Hexagonal PbMnS3 from first principles

This crystal was derived from SrMnS3 (P63mc; itself made from BaMnO3 by substitution) by replacing Sr by Pb.

How was it computed?
Structure relaxed by PBE in the program VASP. Relaxed separately: the machine-learned potential MACE-MPA-0.

Computing times, on virtual CPUs of a shared server
Method | k-points | One run
PBE (VASP) | 6×6×6 | 2.9 min on 4 CPUs
r2SCAN (VASP) | 6×6×6 | 4.5 min on 4 CPUs
HSE06 (VASP) | 3×3×3 | 14 min on 12 CPUs
MACE-MPA-0 | n/a | under 1 s on 1 CPU
One run is the wall time to compute the 10-atom cell from scratch, at fixed geometry with those k-points, plus any analysis of its bands, orbitals and charges, which differs between methods.

A machine-learned potential finds that this structure, once disturbed, distorts and gains at least 72 meV per atom. The density of states is a broadened average over interpolated bands, and can be 20% or more from the value at the Fermi level itself. The orbitals' densities at the program's own Fermi level add up to more than the PBE density of states. Two such values in three are over 10% too low, and some by half. The formation energy's elemental references include antiferromagnetic fcc Mn and the S8 molecule. The spins were started parallel, and another order may lie lower.

What does the calculation predict?
Property | Method and value
Formation energy (eV/atom) | PBE gives −0.398, MACE-MPA-0 gives −0.434
Spin moment per atom (μB) | PBE gives 0.59
Volume per atom (Å³) | PBE gives 21.41, MACE-MPA-0 gives 20.43
Density of states at E_F (states/eV per atom) | PBE gives 0.18

It has no band gap in PBE, and the states at the Fermi level are mainly S p and Mn d.

What is known of its stability?
At 0 K, MACE-MPA-0 finds it unstable, with imaginary vibration at the zone centre (down to 87i cm⁻¹).

Where are the atoms?
The crystal is hexagonal (P63mc). Its primitive cell in fractional coordinates:
a, b, c = 6.572, 6.572, 5.723 Å; α, β, γ = 90°, 90°, 120°
S 0.162 0.838 0.6949
S 0.162 0.3239 0.6949
S 0.6761 0.838 0.6949
S 0.838 0.162 0.1949
S 0.838 0.6761 0.1949
S 0.3239 0.162 0.1949
Mn 0 0 0.4593
Mn 0 0 0.9593
Pb 0.6667 0.3333 0.802
Pb 0.3333 0.6667 0.302